Relaxed structures: Hf5Ta2C7

In Hf5Ta2C7, one C atom in 21 (site 4 of 4) was replaced by B or N. All runs used one cell of 42 atoms, in which the atoms and the lattice relaxed.

Hf5Ta2C7 (C2/m), relaxed in HSE06:
{"group": "C2/m", "cell": {"a": 5.604, "b": 3.235, "c": 18.647, "beta": 95.74}, "sites": [["C", "2d", 0, 0.5, 0.5], ["C", "4i", 0.0729, 0, 0.2189], ["C", "4i", 0.1424, 0.5, 0.9271], ["C", "4i", 0.2154, 0, 0.6461], ["Hf", "2a", 0, 0, 0], ["Hf", "4i", 0.1425, 0, 0.4279], ["Hf", "4i", 0.2149, 0.5, 0.1445], ["Ta", "4i", 0.0714, 0.5, 0.7137]]}

B substituting for C (site 4 of 4) in Hf5Ta2C7 (C2/m), 1 in 21, relaxed in r2SCAN:
{"group": "C2/m", "cell": {"a": 5.621, "b": 9.73, "c": 18.681, "beta": 95.73}, "sites": [["B", "2d", 0, 0.5, 0.5], ["C", "4h", 0, 0.1667, 0.5], ["C", "4i", 0.0734, 0, 0.2182], ["C", "4i", 0.1424, 0.5, 0.9273], ["C", "4i", 0.2153, 0, 0.6471], ["C", "8j", 0.0722, 0.3338, 0.2182], ["C", "8j", 0.1424, 0.1667, 0.9272], ["C", "8j", 0.2159, 0.3331, 0.6471], ["Hf", "2a", 0, 0, 0], ["Hf", "4g", 0, 0.3334, 0], ["Hf", "4i", 0.1381, 0, 0.4275], ["Hf", "4i", 0.2147, 0.5, 0.144], ["Hf", "8j", 0.1446, 0.3311, 0.4274], ["Hf", "8j", 0.2147, 0.1667, 0.144], ["Ta", "4i", 0.0715, 0.5, 0.7141], ["Ta", "8j", 0.0714, 0.1666, 0.714]]}

B substituting for C (site 4 of 4) in Hf5Ta2C7 (C2/m), 1 in 21, relaxed in PBEsol:
{"group": "C2/m", "cell": {"a": 5.585, "b": 9.67, "c": 18.552, "beta": 95.74}, "sites": [["B", "2d", 0, 0.5, 0.5], ["C", "4h", 0, 0.1667, 0.5], ["C", "4i", 0.0734, 0, 0.2181], ["C", "4i", 0.1424, 0.5, 0.9273], ["C", "4i", 0.2155, 0, 0.6469], ["C", "8j", 0.0722, 0.3338, 0.2182], ["C", "8j", 0.1425, 0.1666, 0.9272], ["C", "8j", 0.2157, 0.3332, 0.6468], ["Hf", "2a", 0, 0, 0], ["Hf", "4g", 0, 0.3334, 0], ["Hf", "4i", 0.1371, 0, 0.4272], ["Hf", "4i", 0.2147, 0.5, 0.1441], ["Hf", "8j", 0.1449, 0.3307, 0.4272], ["Hf", "8j", 0.2148, 0.1666, 0.1441], ["Ta", "4i", 0.0715, 0.5, 0.714], ["Ta", "8j", 0.0715, 0.1666, 0.7141]]}

B substituting for C (site 4 of 4) in Hf5Ta2C7 (C2/m), 1 in 21, relaxed in HSE06:
{"group": "C2/m", "cell": {"a": 5.615, "b": 9.72, "c": 18.671, "beta": 95.73}, "sites": [["B", "2d", 0, 0.5, 0.5], ["C", "4h", 0, 0.1667, 0.5], ["C", "4i", 0.0735, 0, 0.2185], ["C", "4i", 0.1424, 0.5, 0.9273], ["C", "4i", 0.2153, 0, 0.6473], ["C", "8j", 0.0723, 0.3338, 0.2185], ["C", "8j", 0.1424, 0.1667, 0.9271], ["C", "8j", 0.2159, 0.333, 0.6473], ["Hf", "2a", 0, 0, 0], ["Hf", "4g", 0, 0.3335, 0], ["Hf", "4i", 0.138, 0, 0.4275], ["Hf", "4i", 0.2147, 0.5, 0.1441], ["Hf", "8j", 0.1447, 0.3311, 0.4274], ["Hf", "8j", 0.2147, 0.1667, 0.1441], ["Ta", "4i", 0.0715, 0.5, 0.7141], ["Ta", "8j", 0.0714, 0.1666, 0.7139]]}

N substituting for C (site 4 of 4) in Hf5Ta2C7 (C2/m), 1 in 21, relaxed in r2SCAN:
{"group": "C2/m", "cell": {"a": 5.605, "b": 9.71, "c": 18.628, "beta": 95.77}, "sites": [["C", "4h", 0, 0.1667, 0.5], ["C", "4i", 0.0723, 0, 0.219], ["C", "4i", 0.1423, 0.5, 0.927], ["C", "4i", 0.2148, 0, 0.6449], ["C", "8j", 0.0734, 0.333, 0.219], ["C", "8j", 0.1423, 0.1667, 0.927], ["C", "8j", 0.2151, 0.3332, 0.6449], ["Hf", "2a", 0, 0, 0], ["Hf", "4g", 0, 0.3333, 0], ["Hf", "4i", 0.141, 0, 0.4275], ["Hf", "4i", 0.2148, 0.5, 0.1448], ["Hf", "8j", 0.1434, 0.3325, 0.4274], ["Hf", "8j", 0.2149, 0.1666, 0.1448], ["N", "2d", 0, 0.5, 0.5], ["Ta", "4i", 0.071, 0.5, 0.7128], ["Ta", "8j", 0.0712, 0.1667, 0.7136]]}

N substituting for C (site 4 of 4) in Hf5Ta2C7 (C2/m), 1 in 21, relaxed in PBEsol:
{"group": "C2/m", "cell": {"a": 5.57, "b": 9.648, "c": 18.507, "beta": 95.76}, "sites": [["C", "4h", 0, 0.1667, 0.5], ["C", "4i", 0.0723, 0, 0.2188], ["C", "4i", 0.1423, 0.5, 0.927], ["C", "4i", 0.2149, 0, 0.645], ["C", "8j", 0.0732, 0.333, 0.2188], ["C", "8j", 0.1424, 0.1667, 0.9271], ["C", "8j", 0.2151, 0.3332, 0.645], ["Hf", "2a", 0, 0, 0], ["Hf", "4g", 0, 0.3333, 0], ["Hf", "4i", 0.1415, 0, 0.4276], ["Hf", "4i", 0.2148, 0.5, 0.1449], ["Hf", "8j", 0.143, 0.3328, 0.4276], ["Hf", "8j", 0.2149, 0.1666, 0.1449], ["N", "2d", 0, 0.5, 0.5], ["Ta", "4i", 0.0711, 0.5, 0.7129], ["Ta", "8j", 0.0712, 0.1667, 0.7135]]}

N substituting for C (site 4 of 4) in Hf5Ta2C7 (C2/m), 1 in 21, relaxed in HSE06:
{"group": "C2/m", "cell": {"a": 5.598, "b": 9.699, "c": 18.618, "beta": 95.76}, "sites": [["C", "4h", 0, 0.1667, 0.5], ["C", "4i", 0.0724, 0, 0.2193], ["C", "4i", 0.1423, 0.5, 0.9269], ["C", "4i", 0.2148, 0, 0.6451], ["C", "8j", 0.0735, 0.333, 0.2193], ["C", "8j", 0.1423, 0.1667, 0.9269], ["C", "8j", 0.2151, 0.3332, 0.6451], ["Hf", "2a", 0, 0, 0], ["Hf", "4g", 0, 0.3333, 0], ["Hf", "4i", 0.141, 0, 0.4274], ["Hf", "4i", 0.2148, 0.5, 0.1448], ["Hf", "8j", 0.1433, 0.3325, 0.4274], ["Hf", "8j", 0.215, 0.1666, 0.1448], ["N", "2d", 0, 0.5, 0.5], ["Ta", "4i", 0.071, 0.5, 0.7129], ["Ta", "8j", 0.0711, 0.1667, 0.7136]]}
